Ga3BP4 (I-42m)

This crystal was modelled from Ga3BP4 (P-4m2; itself made from GaP by substitution) by rearranging the B and Ga atoms into a pattern of space group I-42m.

How was it computed?
r2SCAN: meta-GGA DFT (VASP), gave the structure
HSE06: hybrid DFT (VASP), at the r2SCAN geometry
PBEsol: plane-wave DFT (VASP), relaxed for itself

Computing times, on virtual CPUs of a shared AMD EPYC server
Method | k-points | One run
r2SCAN (VASP) | 5×5×5 | not given
PBEsol (VASP) | 5×5×5 | not given
GLLB-SC (GPAW) | 5×5×5 | 6.4 min on 2 CPUs
mTASK (VASP) | 5×5×5 | not given
HSE06 (VASP) | 3×3×3 | not given
One run is the wall time to compute the 16-atom cell from scratch, at fixed geometry with those k-points, plus any analysis of its bands, orbitals and charges, which differs between methods.

The formation energy's elemental references include orthorhombic P.

Where are the atoms?
data_Ga3BP4
_symmetry_space_group_name_H-M 'I-42m'
_symmetry_Int_Tables_number 121
_cell_length_a 5.227
_cell_length_b 5.227
_cell_length_c 20.801
_cell_angle_alpha 90
_cell_angle_beta 90
_cell_angle_gamma 90
loop_
_atom_site_label
_atom_site_fract_x
_atom_site_fract_y
_atom_site_fract_z
Ga1 0 0.5 0.25
P1 0.2168 0.2168 0.3176
P2 0.2704 0.2704 0.0683
B1 0 0 0.3768
Ga2 0 0 0.1283
Ga3 0 0.5 0

Ga has 4 P at 2.33 to 2.38 Å; B has 4 P at 2.02 to 2.05 Å.

What does the calculation predict?
Property | r2SCAN | HSE06 | PBEsol
Band gap (eV) | 1.46 | 1.91 | 1.08
Formation energy (eV/atom) | −0.399 | n/a | −0.310
Volume per atom (Å³) | 17.76 | n/a | 17.59
Harmonic-mean electron mass (m_e) | 0.318 | n/a | 0.314
Harmonic-mean hole mass (m_e) | 0.26 | n/a | 0.25

In r2SCAN the gap is indirect; the valence edge is mainly P p. The tight-binding model GFN1-xTB disagrees on the volume per atom, giving 19.63 Å³.

What is known of its stability?
At 0 K, the machine-learned potential PET-OMAD-S finds no imaginary vibration in a supercell of 64 atoms.